Relaxed structures: SnGeSi

In SnGeSi, every Sn atom was replaced by C or Pb. Each began in the structure of SnGeSi, and the atoms and the lattice relaxed within its symmetry.

SnGeSi (C2/m), relaxed in r2SCAN:
{"group": "C2/m", "cell": {"a": 13.755, "b": 4.145, "c": 5.913, "beta": 115.04}, "sites": [["Ge", "4i", 0.0871, 0, 0.6842], ["Si", "4i", 0.2438, 0, 0.601], ["Sn", "4i", 0.0942, 0.5, 0.9609]]}

SnGeSi (C2/m), relaxed in r2SCAN+rVV10:
{"group": "C2/m", "cell": {"a": 13.71, "b": 4.131, "c": 5.893, "beta": 115.04}, "sites": [["Ge", "4i", 0.087, 0, 0.6841], ["Si", "4i", 0.2437, 0, 0.6008], ["Sn", "4i", 0.0942, 0.5, 0.9611]]}

CGeSi (C2/m), relaxed in r2SCAN:
{"group": "C2/m", "cell": {"a": 11.336, "b": 3.408, "c": 4.93, "beta": 115.52}, "sites": [["C", "4i", 0.0638, 0.5, 0.9796], ["Ge", "4i", 0.0826, 0, 0.7622], ["Si", "4i", 0.2286, 0.5, 0.3296]]}

CGeSi (C2/m), relaxed in PBEsol:
{"group": "C2/m", "cell": {"a": 11.322, "b": 3.386, "c": 4.929, "beta": 115.48}, "sites": [["C", "4i", 0.063, 0.5, 0.9794], ["Ge", "4i", 0.0825, 0, 0.7633], ["Si", "4i", 0.228, 0.5, 0.3271]]}

PbGeSi (C2/m), relaxed in PBEsol:
{"group": "C2/m", "cell": {"a": 13.983, "b": 4.175, "c": 6.091, "beta": 115.09}, "sites": [["Ge", "4i", 0.0871, 0, 0.6734], ["Pb", "4i", 0.098, 0.5, 0.9645], ["Si", "4i", 0.2408, 0, 0.5918]]}

PbGeSi (C2/m), relaxed in r2SCAN+rVV10:
{"group": "C2/m", "cell": {"a": 13.951, "b": 4.179, "c": 6.065, "beta": 115.04}, "sites": [["Ge", "4i", 0.087, 0, 0.6737], ["Pb", "4i", 0.0977, 0.5, 0.9631], ["Si", "4i", 0.2408, 0, 0.5926]]}

PbGeSi (C2/m), held on the lattice of SnGeSi, relaxed in r2SCAN:
{"group": "C2/m", "cell": {"a": 13.755, "b": 4.146, "c": 5.912, "beta": 115.04}, "sites": [["Ge", "4i", 0.0871, 0, 0.6746], ["Pb", "4i", 0.0977, 0.5, 0.9634], ["Si", "4i", 0.2405, 0, 0.591]]}

PbGeSi (C2/m), held on the lattice of SnGeSi, relaxed in PBEsol:
{"group": "C2/m", "cell": {"a": 13.716, "b": 4.135, "c": 5.899, "beta": 115.0}, "sites": [["Ge", "4i", 0.0871, 0, 0.6746], ["Pb", "4i", 0.0983, 0.5, 0.9653], ["Si", "4i", 0.2403, 0, 0.5893]]}
